Relaxed structures: PbSn5Te6

In PbSn5Te6, one Te atom in 18 (site 1 of 2) was replaced by Sb or I. All runs used one cell of 36 atoms, in which the atoms and the lattice relaxed.

PbSn5Te6 (C2/m), relaxed in optPBE-vdW (VASP) (doubtful: the k-mesh, or the interpolation on it, may be too coarse):
{"group": "C2/m", "cell": {"a": 7.944, "b": 13.74, "c": 7.992, "beta": 109.85}, "sites": [["Pb", "2a", 0, 0, 0], ["Sn", "2d", 0, 0.5, 0.5], ["Sn", "4g", 0, 0.3332, 0], ["Sn", "4h", 0, 0.1654, 0.5], ["Te", "4i", 0.2456, 0.5, 0.2507], ["Te", "8j", 0.2467, 0.3312, 0.747]]}

Sb substituting for Te (site 1 of 2) in PbSn5Te6 (C2/m), 1 in 18, relaxed in r2SCAN (our DFT code) (doubtful: the cells may differ in a second way, such as a distortion that only some of them made, so their differences needn't come from the stated change):
36
Lattice="-1.3006 -6.7554 -7.3744 -1.3006 6.7554 -7.3744 10.6164 0 -7.4083" pbc="T T T"
Te 5.421 0 -20.293
Sn 6.593 -2.14 -18.388
Sn 6.593 2.14 -18.388
Te 8.093 -4.468 -16.663
Sb 8.091 0 -16.655
Te 8.093 4.468 -16.663
Te 0.198 0 -16.587
Sn 9.135 -2.171 -14.856
Sn 9.135 2.171 -14.856
Pb 5.32 0 -14.755
Te 2.843 -4.493 -12.901
Te -1.14 -2.263 -12.886
Te 6.799 -2.273 -12.925
Te 2.77 0 -12.901
Te -1.14 2.263 -12.886
Te 6.799 2.273 -12.925
Te 2.843 4.493 -12.901
Sn 3.884 -2.22 -11.074
Sn 7.871 0 -11.129
Sn 3.884 2.22 -11.074
Sn -0.129 0 -11.044
Te 5.43 -4.46 -9.273
Te 5.43 4.46 -9.273
Te 1.463 -2.31 -9.244
Te 5.481 0 -9.223
Te 1.463 2.31 -9.244
Sn 2.564 -4.523 -7.366
Sn 6.538 -2.267 -7.39
Pb 2.564 0 -7.398
Pb 10.523 0 -7.407
Sn 6.538 2.267 -7.39
Sn 2.564 4.523 -7.366
Te 0.07 0 -5.515
Sn 1.198 -2.241 -3.702
Sn 5.219 0 -3.697
Sn 1.198 2.241 -3.702

Sb substituting for Te (site 1 of 2) in PbSn5Te6 (C2/m), 1 in 18, relaxed in PBEsol (our DFT code):
36
Lattice="-1.2467 -6.6733 -7.3035 -1.2467 6.6733 -7.3035 10.2986 0 -7.3585" pbc="T T T"
Pb 7.807 0 -21.943
Sn 2.66 0 -18.264
Sn 6.526 -2.127 -18.233
Sn 6.526 2.127 -18.233
Te 0.131 0 -16.459
Sb 7.832 0 -16.492
Sn 8.99 -2.164 -14.724
Sn 8.99 2.164 -14.724
Sn 5.203 -4.429 -14.629
Pb 5.247 0 -14.645
Sn 5.203 4.429 -14.629
Te 2.663 -4.427 -12.781
Te -1.184 -2.261 -12.763
Te 6.514 -2.266 -12.8
Te 2.597 0 -12.809
Te -1.184 2.261 -12.763
Te 6.514 2.266 -12.8
Te 2.663 4.427 -12.781
Sn 3.889 -2.176 -10.989
Sn -0.034 0 -10.95
Sn 7.735 0 -11.021
Sn 3.889 2.176 -10.989
Te 5.164 -4.408 -9.204
Te 1.325 -2.272 -9.167
Te 9.015 -2.245 -9.215
Te 5.241 0 -9.156
Te 9.015 2.245 -9.215
Te 1.325 2.272 -9.167
Te 5.164 4.408 -9.204
Sn 2.586 -4.442 -7.302
Pb 2.587 0 -7.334
Sn 2.586 4.442 -7.302
Te -0.006 0 -5.48
Te 7.686 0 -5.533
Sn 1.288 -2.196 -3.663
Sn 1.288 2.196 -3.663

Sb substituting for Te (site 1 of 2) in PbSn5Te6 (C2/m), 1 in 18, relaxed in optPBE-vdW (VASP) (doubtful: the cells may differ in a second way, such as a distortion that only some of them made, so their differences needn't come from the stated change):
36
Lattice="-1.2566 -6.8451 -7.5012 -1.2566 6.8451 -7.5012 10.69 0 -7.6119" pbc="T T T"
Pb 8.113 0 -22.563
Sn 6.764 -2.177 -18.723
Sn 2.767 0 -18.75
Sn 6.764 2.177 -18.723
Sb 8.213 0 -17.024
Te 0.27 0 -16.949
Sn 9.286 -2.203 -15.126
Sn 9.286 2.203 -15.126
Sn 5.375 -4.549 -15.009
Sn 1.388 -2.276 -14.974
Pb 5.447 0 -15.036
Sn 1.388 2.276 -14.974
Sn 5.375 4.549 -15.009
Te 2.897 -4.543 -13.204
Te -1.092 -2.31 -13.162
Te 6.866 -2.308 -13.247
Te 2.829 0 -13.218
Te -1.092 2.31 -13.162
Te 6.866 2.308 -13.247
Te 2.897 4.543 -13.204
Sn 3.993 -2.243 -11.264
Sn 7.985 0 -11.313
Sn 3.993 2.243 -11.264
Sn -0.038 0 -11.226
Te 9.452 -2.302 -9.559
Te 9.452 2.302 -9.559
Te 5.468 -4.528 -9.527
Te 1.496 -2.322 -9.471
Te 5.518 0 -9.476
Te 1.496 2.322 -9.471
Te 5.468 4.528 -9.527
Pb 2.637 0 -7.513
Te 8.049 0 -5.754
Te 0.083 0 -5.665
Sn 1.266 -2.262 -3.729
Sn 1.266 2.262 -3.729

Sb substituting for Te (site 1 of 2) in PbSn5Te6 (C2/m), 1 in 18, relaxed in HSE06 (our DFT code) (doubtful: the cells may differ in a second way, such as a distortion that only some of them made, so their differences needn't come from the stated change):
36
Lattice="-1.3155 -6.734 -7.3465 -1.3155 6.734 -7.3465 10.4723 0 -7.3333" pbc="T T T"
Te 5.251 0 -20.173
Sn 6.48 -2.145 -18.28
Sn 6.48 2.145 -18.28
Te 7.909 -4.451 -16.551
Te 7.909 4.451 -16.551
Te 0.094 0 -16.528
Sb 7.922 0 -16.539
Sn 9.021 -2.173 -14.734
Pb 5.236 0 -14.671
Sn 9.021 2.173 -14.734
Te 2.719 -4.467 -12.836
Te -1.217 -2.262 -12.84
Te 6.643 -2.269 -12.833
Te 2.64 0 -12.836
Te -1.217 2.262 -12.84
Te 6.643 2.269 -12.833
Te 2.719 4.467 -12.836
Sn 3.834 -2.211 -11.013
Sn -0.154 0 -10.999
Sn 7.792 0 -11.035
Sn 3.834 2.211 -11.013
Te 5.295 -4.448 -9.204
Te 1.37 -2.289 -9.209
Te 5.344 0 -9.168
Te 1.37 2.289 -9.209
Te 5.295 4.448 -9.204
Pb 2.552 0 -7.362
Sn 2.534 -4.502 -7.328
Sn 6.473 -2.261 -7.329
Pb 10.417 0 -7.336
Sn 6.473 2.261 -7.329
Sn 2.534 4.502 -7.328
Te 0.02 0 -5.494
Sn 1.212 -2.237 -3.678
Sn 5.19 0 -3.666
Sn 1.212 2.237 -3.678

I substituting for Te (site 1 of 2) in PbSn5Te6 (C2/m), 1 in 18, relaxed in r2SCAN (our DFT code) (doubtful: the cells may differ in a second way, such as a distortion that only some of them made, so their differences needn't come from the stated change):
36
Lattice="-1.2186 -6.8113 -7.7033 -1.2186 6.8113 -7.7033 10.4375 0 -7.8245" pbc="T T T"
Pb 7.975 0 -23.101
Sn 2.749 0 -19.188
I 7.952 0 -17.603
Pb 5.251 0 -15.384
Sn 5.285 -4.579 -15.317
Sn 1.421 -2.309 -15.274
Sn 1.421 2.309 -15.274
Sn 5.285 4.579 -15.317
Te 6.653 -2.328 -13.706
Te 6.653 2.328 -13.706
Te 2.656 0 -13.65
Sn 7.761 -4.364 -11.639
Sn 7.761 4.364 -11.639
Sn 0.312 0 -11.502
Sn 7.879 0 -11.489
Sn 0.097 -4.585 -11.413
Sn 3.972 -2.253 -11.443
Sn 3.972 2.253 -11.443
Sn 0.097 4.585 -11.413
Te 5.295 -4.533 -9.889
Te 9.176 -2.262 -9.93
Te 9.176 2.262 -9.93
Te 5.295 4.533 -9.889
Te 1.418 -2.283 -9.832
Te 5.301 0 -9.838
Te 1.418 2.283 -9.832
Pb 2.65 0 -7.6
Sn -1.173 -2.32 -7.465
Sn -1.173 2.32 -7.465
Te 7.789 0 -6.001
Te 0.12 -4.512 -5.894
Te 3.99 -2.309 -5.95
Te 0.032 0 -5.88
Te 3.99 2.309 -5.95
Te 0.12 4.512 -5.894
Te 2.646 0 -2.104

I substituting for Te (site 1 of 2) in PbSn5Te6 (C2/m), 1 in 18, relaxed in PBEsol (our DFT code):
36
Lattice="-1.2563 -6.7123 -7.3598 -1.2563 6.7123 -7.3598 10.3645 0 -7.4129" pbc="T T T"
Te 0.128 0 -16.586
I 7.85 0 -16.623
Pb 5.121 0 -14.756
Te 2.671 -4.436 -12.889
Te -1.191 -2.252 -12.853
Te 6.531 -2.244 -12.931
Te 2.595 0 -12.909
Te 6.531 2.244 -12.931
Te -1.191 2.252 -12.853
Te 2.671 4.436 -12.889
Sn 7.71 -4.38 -11.178
Sn 7.71 4.38 -11.178
Sn 3.923 -2.227 -11.041
Sn 0.187 0 -11.037
Sn 7.819 0 -11.027
Sn 3.923 2.227 -11.041
Te 5.189 -4.44 -9.282
Te 9.069 -2.273 -9.288
Te 9.069 2.273 -9.288
Te 5.189 4.44 -9.282
Te 1.328 -2.267 -9.25
Te 5.247 0 -9.249
Te 1.328 2.267 -9.25
Sn 2.61 -4.447 -7.37
Sn 6.475 -2.218 -7.395
Pb 10.345 0 -7.426
Sn 6.475 2.218 -7.395
Sn 2.61 4.447 -7.37
Pb 2.623 0 -7.339
Sn -1.18 -2.353 -7.243
Sn -1.18 2.353 -7.243
Te 7.724 0 -5.579
Te -0.008 0 -5.518
Sn 1.311 -2.182 -3.657
Sn 5.166 0 -3.717
Sn 1.311 2.182 -3.657

I substituting for Te (site 1 of 2) in PbSn5Te6 (C2/m), 1 in 18, relaxed in optPBE-vdW (VASP) (doubtful: the cells may differ in a second way, such as a distortion that only some of them made, so their differences needn't come from the stated change):
36
Lattice="-1.2392 -6.8956 -7.7275 -1.2392 6.8956 -7.7275 10.5834 0 -7.8443" pbc="T T T"
Pb 8.073 0 -23.191
Sn 2.777 0 -19.259
I 8.072 0 -17.627
Pb 5.313 0 -15.456
Sn 5.36 -4.632 -15.393
Sn 5.36 4.632 -15.393
Sn 1.428 -2.338 -15.349
Sn 1.428 2.338 -15.349
Te 6.74 -2.34 -13.73
Te 2.705 0 -13.68
Te 6.74 2.34 -13.73
Sn 7.866 -4.435 -11.688
Sn 7.866 4.435 -11.688
Sn 0.297 0 -11.552
Sn 0.089 -4.643 -11.468
Sn 4.026 -2.283 -11.506
Sn 7.989 0 -11.536
Sn 4.026 2.283 -11.506
Sn 0.089 4.643 -11.468
Te 5.367 -4.585 -9.885
Te 9.304 -2.302 -9.923
Te 5.38 0 -9.851
Te 9.304 2.302 -9.923
Te 5.367 4.585 -9.885
Te 1.429 -2.313 -9.835
Te 1.429 2.313 -9.835
Pb 2.684 0 -7.64
Sn -1.189 -2.363 -7.518
Sn -1.189 2.363 -7.518
Te 7.907 0 -5.989
Te 0.115 -4.578 -5.889
Te 4.045 -2.335 -5.946
Te 0.037 0 -5.894
Te 4.045 2.335 -5.946
Te 0.115 4.578 -5.889
Te 2.684 0 -2.078

I substituting for Te (site 1 of 2) in PbSn5Te6 (C2/m), 1 in 18, relaxed in HSE06 (our DFT code) (doubtful: the cells may differ in a second way, such as a distortion that only some of them made, so their differences needn't come from the stated change):
36
Lattice="-1.3053 -6.7533 -7.524 -1.3053 6.7533 -7.524 10.4063 0 -7.52" pbc="T T T"
Pb 7.773 0 -22.523
Sn 2.571 0 -18.752
I 7.818 0 -16.978
Sn 5.161 -4.53 -14.964
Sn 1.267 -2.292 -14.969
Pb 5.087 0 -15.037
Sn 1.267 2.292 -14.969
Sn 5.161 4.53 -14.964
Te 2.64 -4.457 -13.213
Te 6.532 -2.282 -13.224
Te 2.543 0 -13.208
Te 6.532 2.282 -13.224
Te 2.64 4.457 -13.213
Sn 7.676 -4.365 -11.329
Sn 0.175 0 -11.256
Sn 7.676 4.365 -11.329
Sn -0.025 -4.55 -11.195
Sn 3.878 -2.232 -11.205
Sn 7.821 0 -11.179
Sn 3.878 2.232 -11.205
Sn -0.025 4.55 -11.195
Te 5.198 -4.483 -9.509
Te 1.314 -2.272 -9.495
Te 9.108 -2.269 -9.505
Te 5.237 0 -9.474
Te 1.314 2.272 -9.495
Te 9.108 2.269 -9.505
Te 5.198 4.483 -9.509
Sn -1.242 -2.342 -7.354
Pb 2.607 0 -7.444
Sn -1.242 2.342 -7.354
Te 0.054 -4.484 -5.673
Te -0.029 0 -5.684
Te 7.759 0 -5.703
Te 0.054 4.484 -5.673
Te 2.638 0 -1.955
